Relaxed structures: FeS

Sheets with different numbers of (001) layers were taken from layered FeS, stacked as in the bulk. Each sheet stands free in vacuum, and its atoms and in-plane lattice relaxed.

A sheet of FeS (P4/nmm), 1 layer, relaxed in rVV10:
4
Lattice="3.6032 0 0 0 3.6032 0 0 0 15.4503" pbc="T T F"
S 0 1.802 6.489
Fe 0 0 7.725
Fe 1.802 1.802 7.725
S 1.802 0 8.961

A sheet of FeS (P4/nmm), 2 layers, relaxed in rVV10 (doubtful):
8
Lattice="3.6069 0 0 0 3.6069 0 0 0 20.4747" pbc="T T F"
S 0 1.803 6.472
Fe 0 0 7.706
Fe 1.803 1.803 7.706
S 1.803 0 8.937
S 0 1.803 11.537
Fe 0 0 12.768
Fe 1.803 1.803 12.768
S 1.803 0 14.002

A sheet of FeS (P4/nmm), 3 layers, relaxed in rVV10 (doubtful):
12
Lattice="3.6082 0 0 0 3.6082 0 0 0 25.499" pbc="T T F"
S 0 1.804 6.47
Fe 0 0 7.703
Fe 1.804 1.804 7.703
S 1.804 0 8.933
S 0 1.804 11.52
Fe 0 0 12.75
Fe 1.804 1.804 12.75
S 1.804 0 13.979
S 0 1.804 16.566
Fe 0 0 17.796
Fe 1.804 1.804 17.796
S 1.804 0 19.029

A sheet of FeS (P4/nmm), 5 layers, relaxed in rVV10 (doubtful):
20
Lattice="3.6098 0 0 0 3.6098 0 0 0 35.5477" pbc="T T F"
S 0 1.805 6.475
Fe 0 0 7.707
Fe 1.805 1.805 7.707
S 1.805 0 8.937
S 0 1.805 11.519
Fe 0 0 12.748
Fe 1.805 1.805 12.748
S 1.805 0 13.976
S 0 1.805 16.545
Fe 0 0 17.774
Fe 1.805 1.805 17.774
S 1.805 0 19.002
S 0 1.805 21.571
Fe 0 0 22.8
Fe 1.805 1.805 22.8
S 1.805 0 24.028
S 0 1.805 26.611
Fe 0 0 27.84
Fe 1.805 1.805 27.84
S 1.805 0 29.073
